MnCo2Al (P42/mmc)

This crystal was derived from MnCo2Al (Fm-3m) by rearranging the Al and Mn atoms into a pattern of space group P42/mmc.

How was it computed?
We optimised the atoms and lattice with plane-wave r2SCAN in VASP, keeping the symmetry. For comparison we relaxed it with PBEsol (VASP).

Computing times, on virtual CPUs of a shared Intel Xeon server
Method | k-points | One run
r2SCAN (VASP) | 5×5×5 | not given
r2SCAN (GPAW) | 5×5×5 | 24 min on 8 CPUs
PBEsol (VASP) | 5×5×5 | not given
mBEEF (VASP) | 5×5×5 | not given
PBEsol+DMFT (w2dynamics) | 6×6×6 | not given
One run is the wall time to compute the 16-atom cell from scratch, at fixed geometry with those k-points, plus any analysis of its bands, orbitals and charges, which differs between methods. DMFT's k-points and times are for primitive cells, which can have fewer atoms, and one run covers its bands and all the iterations of its loop.

r2SCAN tends to overstate a metal's moments. The formation energy's elemental references include antiferromagnetic fcc Mn. The spins were started parallel, and another order may lie lower.

Where are the atoms?
The crystal is tetragonal (P42/mmc). Its primitive cell in extended XYZ format, in Å:
16
Lattice="0 -5.677 0 0 0 5.677 -5.6712 0 0" pbc="T T T"
Al -2.836 -2.839 2.839
Al 0 -2.839 0
Al 0 0 0
Al -2.836 -2.839 0
Mn 0 0 2.839
Mn -2.836 0 0
Mn -2.836 0 2.839
Mn 0 -2.839 2.839
Co -4.253 -4.266 1.427
Co -1.418 -4.266 4.25
Co -1.418 -1.411 1.427
Co -4.253 -1.411 4.25
Co -1.418 -1.411 4.25
Co -4.253 -1.411 1.427
Co -4.253 -4.266 4.25
Co -1.418 -4.266 1.427

What does the calculation predict?
Property | r2SCAN | PBEsol
Formation energy (eV/atom) | −0.346 | −0.310
Spin moment per atom (μB) | 1.07 | 1.01
Volume per atom (Å³) | 11.42 | 11.16

It has no band gap in r2SCAN, and the states at the Fermi level are mainly Co d and Mn d. Dynamical mean-field theory (PBEsol+DMFT in w2dynamics; U = 7.3 eV and J = 0.88 eV on Co d; U = 6 eV and J = 0.76 eV on Mn d) describes the paramagnet at 600 K. Such results depend on U and J. The paramagnet is a bad metal, in which d electrons of Mn scatter too strongly to form quasiparticles, so it has no mass enhancement. It has unscreened d moments of up to 3.3 μB.

What has been measured?
The measured formation enthalpy is −0.2861 eV/atom at 298 K (Yin et al., 2013; on samples of about this composition whose sites are disordered; it is an enthalpy at finite temperature), while r2SCAN gives −0.346 eV/atom.

What is known of its stability?
At 0 K, the machine-learned potential PET-OMat-S finds no imaginary vibration at the zone centre. In r2SCAN another ordering, of space group Fm-3m, lies 45 meV/atom lower.